Computed properties of WMoAl4 (P4/mmm)

This crystal was modelled from WMoSi4 (P4/mmm; itself made from WSi2 by substitution) by replacing Si by Al.

PBE: plane-wave DFT (VASP), gave the structure
PET-OMat-S: machine-learned potential, relaxed for itself

Computing times, on virtual CPUs of a shared server
Method | k-points | One run
PBE (VASP) | 12×12×5 | 47 s on 1 CPU
r2SCAN (VASP) | 12×12×5 | 3 min on 1 CPU
PET-OMat-S | n/a | under 1 s on 1 CPU
One run is the wall time to compute the 6-atom cell from scratch, at fixed geometry with those k-points, plus any analysis of its bands, orbitals and charges, which differs between methods.

A machine-learned potential finds that this structure, once disturbed, distorts and gains at least 79 meV per atom. The plasma energy is the unscreened one, from the bands' slopes on the Fermi surface, which was sampled on a fine grid of its own, and not on the k-mesh. It is not the plasmon's energy, which is shifted by transitions between bands. Among metals that have been measured, Drude fits to optical data mostly come within 10% of such values for simple and noble metals. They are up to about 40% lower for transition metals and their compounds, and lower still for strongly correlated ones. The mean over directions is a root mean square. Spin-orbit coupling can matter with W: in tests on metals with 5d elements, it lowered the plasma energy by 5% typically and 17% at most. The product ρλ of resistivity and mean free path follows from the Fermi surface alone, which was sampled on a fine grid of its own, and not on the k-mesh. It assumes one mean free path λ for all electrons, and gives neither ρ nor λ by itself. The smaller it is, the less resistivity a thin film's or wire's surfaces add. As a guide to real films it is rough: among metals that have been measured, fits to resistivity against thickness match it for some, and are larger for most, at times tenfold. The mean over directions is a harmonic one. Spin-orbit coupling can matter with W: in tests on W and Pt, it raised ρλ by 10 to 25%.

The crystal is tetragonal, P4/mmm (No. 123), with a = 3.245 Å, c = 8.808 Å. Its sites are Al 2g (0, 0, 0.338), 2h (1/2, 1/2, 0.159); Mo 1a (0, 0, 0); W 1d (1/2, 1/2, 1/2).

Property | PBE | PET-OMat-S
Formation energy (eV/atom) | −0.027 | −0.055
Volume per atom (Å³) | 15.45 | 15.41
Drude plasma energy (mean over directions), in eV | 4.63 | n/a
Resistivity times mean free path, ρλ (mean over directions), in 10⁻¹⁶ Ω m² | 8.99 | n/a

It has no band gap in PBE, and the states at the Fermi level are mainly Mo d and W d.

At 0 K, PBE finds it unstable against strain.